Relaxed structures: Zr2SnPtSe8

In Zr2SnPtSe8, every Se atom was replaced by S or Te. Each began in the structure of Zr2SnPtSe8, and the atoms and the lattice relaxed within its symmetry.

Zr2SnPtS8 (P3m1), relaxed in r2SCAN+D3(BJ):
{"group": "P3m1", "cell": {"a": 3.632, "c": 22.77}, "sites": [["Pt", "1a", 0, 0, 0.7493], ["S", "1b", "1/3", "2/3", 0.0557], ["S", "1b", "1/3", "2/3", 0.315], ["S", "1b", "1/3", "2/3", 0.5728], ["S", "1b", "1/3", "2/3", 0.8011], ["S", "1c", "2/3", "1/3", 0.1868], ["S", "1c", "2/3", "1/3", 0.4447], ["S", "1c", "2/3", "1/3", 0.6974], ["S", "1c", "2/3", "1/3", 0.9265], ["Sn", "1a", 0, 0, 0.9911], ["Zr", "1a", 0, 0, 0.2509], ["Zr", "1a", 0, 0, 0.5087]]}

Zr2SnPtTe8 (P3m1), relaxed in rVV10:
{"group": "P3m1", "cell": {"a": 4.108, "c": 25.331}, "sites": [["Pt", "1a", 0, 0, 0.7524], ["Sn", "1a", 0, 0, 0.9861], ["Te", "1b", "1/3", "2/3", 0.0572], ["Te", "1b", "1/3", "2/3", 0.3198], ["Te", "1b", "1/3", "2/3", 0.582], ["Te", "1b", "1/3", "2/3", 0.8075], ["Te", "1c", "2/3", "1/3", 0.1806], ["Te", "1c", "2/3", "1/3", 0.4428], ["Te", "1c", "2/3", "1/3", 0.698], ["Te", "1c", "2/3", "1/3", 0.9117], ["Zr", "1a", 0, 0, 0.2502], ["Zr", "1a", 0, 0, 0.5119]]}

Zr2SnPtS8 (P3m1), held on the lattice of Zr2SnPtSe8, relaxed in r2SCAN+D3(BJ):
{"group": "P3m1", "cell": {"a": 3.774, "c": 23.939}, "sites": [["Pt", "1a", 0, 0, 0.7483], ["S", "1b", "1/3", "2/3", 0.0453], ["S", "1b", "1/3", "2/3", 0.3123], ["S", "1b", "1/3", "2/3", 0.5709], ["S", "1b", "1/3", "2/3", 0.795], ["S", "1c", "2/3", "1/3", 0.1953], ["S", "1c", "2/3", "1/3", 0.4539], ["S", "1c", "2/3", "1/3", 0.7016], ["S", "1c", "2/3", "1/3", 0.9258], ["Sn", "1a", 0, 0, 0.9855], ["Zr", "1a", 0, 0, 0.2538], ["Zr", "1a", 0, 0, 0.5124]]}

Zr2SnPtS8 (P3m1), held on the lattice of Zr2SnPtSe8, relaxed in rVV10:
{"group": "P3m1", "cell": {"a": 3.843, "c": 23.68}, "sites": [["Pt", "1a", 0, 0, 0.7497], ["S", "1b", "1/3", "2/3", 0.0422], ["S", "1b", "1/3", "2/3", 0.3153], ["S", "1b", "1/3", "2/3", 0.5732], ["S", "1b", "1/3", "2/3", 0.7978], ["S", "1c", "2/3", "1/3", 0.1969], ["S", "1c", "2/3", "1/3", 0.4548], ["S", "1c", "2/3", "1/3", 0.7014], ["S", "1c", "2/3", "1/3", 0.9182], ["Sn", "1a", 0, 0, 0.9803], ["Zr", "1a", 0, 0, 0.2561], ["Zr", "1a", 0, 0, 0.514]]}
